Relaxed structures: TaNbC2

In TaNbC2, one C atom in 16 (next to 3 Nb and 2 Ta) was replaced by B, N or Si. All runs used one cell of 32 atoms, in which the atoms and the lattice relaxed.

TaNbC2 (P-6m2), relaxed in r2SCAN+SOC:
{"group": "P-6m2", "cell": {"a": 3.696, "c": 4.425}, "sites": [["C", "1a", 0, 0, 0], ["C", "1d", "1/3", "2/3", 0.5], ["Nb", "1c", "1/3", "2/3", 0], ["Ta", "1b", 0, 0, 0.5]]}

B substituting for C (next to 3 Nb and 2 Ta) in TaNbC2 (P-6m2), 1 in 16, relaxed in r2SCAN:
{"group": "P-6m2", "cell": {"a": 7.408, "c": 8.867}, "sites": [["B", "1a", 0, 0, 0], ["C", "1b", 0, 0, 0.5], ["C", "2i", "2/3", "1/3", 0.2507], ["C", "3j", 0.5023, 0.0045, 0], ["C", "3k", 0.0003, 0.5001, 0.5], ["C", "6n", 0.1669, 0.3338, 0.2505], ["Nb", "1e", "2/3", "1/3", 0], ["Nb", "1f", "2/3", "1/3", 0.5], ["Nb", "3j", 0.1704, 0.3407, 0], ["Nb", "3k", 0.167, 0.334, 0.5], ["Ta", "2g", 0, 0, 0.2524], ["Ta", "6n", 0.0001, 0.5, 0.2501]]}

B substituting for C (next to 3 Nb and 2 Ta) in TaNbC2 (P-6m2), 1 in 16, relaxed in PBEsol:
{"group": "P-6m2", "cell": {"a": 7.376, "c": 8.803}, "sites": [["B", "1a", 0, 0, 0], ["C", "1b", 0, 0, 0.5], ["C", "2i", "2/3", "1/3", 0.2508], ["C", "3j", 0.5024, 0.0048, 0], ["C", "3k", 0.0002, 0.5001, 0.5], ["C", "6n", 0.1668, 0.3336, 0.2504], ["Nb", "1e", "2/3", "1/3", 0], ["Nb", "1f", "2/3", "1/3", 0.5], ["Nb", "3j", 0.1708, 0.3415, 0], ["Nb", "3k", 0.1671, 0.3343, 0.5], ["Ta", "2g", 0, 0, 0.2532], ["Ta", "6n", 0.0001, 0.5, 0.25]]}

B substituting for C (next to 3 Nb and 2 Ta) in TaNbC2 (P-6m2), 1 in 16, relaxed in r2SCAN+SOC:
{"group": "P-6m2", "cell": {"a": 7.407, "c": 8.864}, "sites": [["B", "1a", 0, 0, 0], ["C", "1b", 0, 0, 0.5], ["C", "2i", "2/3", "1/3", 0.2507], ["C", "3j", 0.5023, 0.0046, 0], ["C", "3k", 0.0002, 0.5001, 0.5], ["C", "6n", 0.1669, 0.3339, 0.2505], ["Nb", "1e", "2/3", "1/3", 0], ["Nb", "1f", "2/3", "1/3", 0.5], ["Nb", "3j", 0.1704, 0.3408, 0], ["Nb", "3k", 0.167, 0.3341, 0.5], ["Ta", "2g", 0, 0, 0.2525], ["Ta", "6n", 0.0001, 0.5, 0.2501]]}

N substituting for C (next to 3 Nb and 2 Ta) in TaNbC2 (P-6m2), 1 in 16, relaxed in r2SCAN:
{"group": "P-6m2", "cell": {"a": 7.384, "c": 8.844}, "sites": [["C", "1b", 0, 0, 0.5], ["C", "2i", "2/3", "1/3", 0.25], ["C", "3j", 0.0042, 0.5021, 0], ["C", "3k", 0.0003, 0.5002, 0.5], ["C", "6n", 0.1662, 0.3324, 0.2499], ["N", "1a", 0, 0, 0], ["Nb", "1e", "2/3", "1/3", 0], ["Nb", "1f", "2/3", "1/3", 0.5], ["Nb", "3j", 0.1651, 0.3302, 0], ["Nb", "3k", 0.1669, 0.3339, 0.5], ["Ta", "2g", 0, 0, 0.2529], ["Ta", "6n", 0.5, 0.0001, 0.2496]]}

N substituting for C (next to 3 Nb and 2 Ta) in TaNbC2 (P-6m2), 1 in 16, relaxed in PBEsol:
{"group": "P-6m2", "cell": {"a": 7.351, "c": 8.782}, "sites": [["C", "1b", 0, 0, 0.5], ["C", "2i", "2/3", "1/3", 0.2499], ["C", "3j", 0.0041, 0.502, 0], ["C", "3k", 0.0002, 0.5001, 0.5], ["C", "6n", 0.1663, 0.3327, 0.2499], ["N", "1a", 0, 0, 0], ["Nb", "1e", "2/3", "1/3", 0], ["Nb", "1f", "2/3", "1/3", 0.5], ["Nb", "3j", 0.1649, 0.3299, 0], ["Nb", "3k", 0.1668, 0.3335, 0.5], ["Ta", "2g", 0, 0, 0.2517], ["Ta", "6n", 0.5, 0.0001, 0.2499]]}

N substituting for C (next to 3 Nb and 2 Ta) in TaNbC2 (P-6m2), 1 in 16, relaxed in r2SCAN+SOC:
{"group": "P-6m2", "cell": {"a": 7.382, "c": 8.842}, "sites": [["C", "1b", 0, 0, 0.5], ["C", "2i", "2/3", "1/3", 0.25], ["C", "3j", 0.0042, 0.5021, 0], ["C", "3k", 0.0003, 0.5002, 0.5], ["C", "6n", 0.1662, 0.3324, 0.2498], ["N", "1a", 0, 0, 0], ["Nb", "1e", "2/3", "1/3", 0], ["Nb", "1f", "2/3", "1/3", 0.5], ["Nb", "3j", 0.1651, 0.3303, 0], ["Nb", "3k", 0.1669, 0.3339, 0.5], ["Ta", "2g", 0, 0, 0.2529], ["Ta", "6n", 0.5, 0.0001, 0.2497]]}

Si substituting for C (next to 3 Nb and 2 Ta) in TaNbC2 (P-6m2), 1 in 16, relaxed in r2SCAN:
{"group": "P-6m2", "cell": {"a": 7.468, "c": 8.942}, "sites": [["C", "1b", 0, 0, 0.5], ["C", "2i", "2/3", "1/3", 0.2523], ["C", "3j", 0.5061, 0.0122, 0], ["C", "3k", 0.0001, 0.5001, 0.5], ["C", "6n", 0.169, 0.338, 0.2518], ["Nb", "1e", "2/3", "1/3", 0], ["Nb", "1f", "2/3", "1/3", 0.5], ["Nb", "3j", 0.1845, 0.369, 0], ["Nb", "3k", 0.1687, 0.3374, 0.5], ["Si", "1a", 0, 0, 0], ["Ta", "2g", 0, 0, 0.2675], ["Ta", "6n", 0.5004, 0.0007, 0.2521]]}

Si substituting for C (next to 3 Nb and 2 Ta) in TaNbC2 (P-6m2), 1 in 16, relaxed in PBEsol:
{"group": "P-6m2", "cell": {"a": 7.435, "c": 8.877}, "sites": [["C", "1b", 0, 0, 0.5], ["C", "2i", "2/3", "1/3", 0.2522], ["C", "3j", 0.5063, 0.0125, 0], ["C", "3k", 0.0002, 0.5001, 0.5], ["C", "6n", 0.1687, 0.3374, 0.2514], ["Nb", "1e", "2/3", "1/3", 0], ["Nb", "1f", "2/3", "1/3", 0.5], ["Nb", "3j", 0.1851, 0.3701, 0], ["Nb", "3k", 0.1688, 0.3375, 0.5], ["Si", "1a", 0, 0, 0], ["Ta", "2g", 0, 0, 0.2679], ["Ta", "6n", 0.5005, 0.0009, 0.252]]}

Si substituting for C (next to 3 Nb and 2 Ta) in TaNbC2 (P-6m2), 1 in 16, relaxed in r2SCAN+SOC:
{"group": "P-6m2", "cell": {"a": 7.468, "c": 8.939}, "sites": [["C", "1b", 0, 0, 0.5], ["C", "2i", "2/3", "1/3", 0.2523], ["C", "3j", 0.5061, 0.0123, 0], ["C", "3k", 0.0001, 0.5, 0.5], ["C", "6n", 0.169, 0.338, 0.2518], ["Nb", "1e", "2/3", "1/3", 0], ["Nb", "1f", "2/3", "1/3", 0.5], ["Nb", "3j", 0.1845, 0.369, 0], ["Nb", "3k", 0.1687, 0.3374, 0.5], ["Si", "1a", 0, 0, 0], ["Ta", "2g", 0, 0, 0.2675], ["Ta", "6n", 0.5004, 0.0008, 0.2521]]}
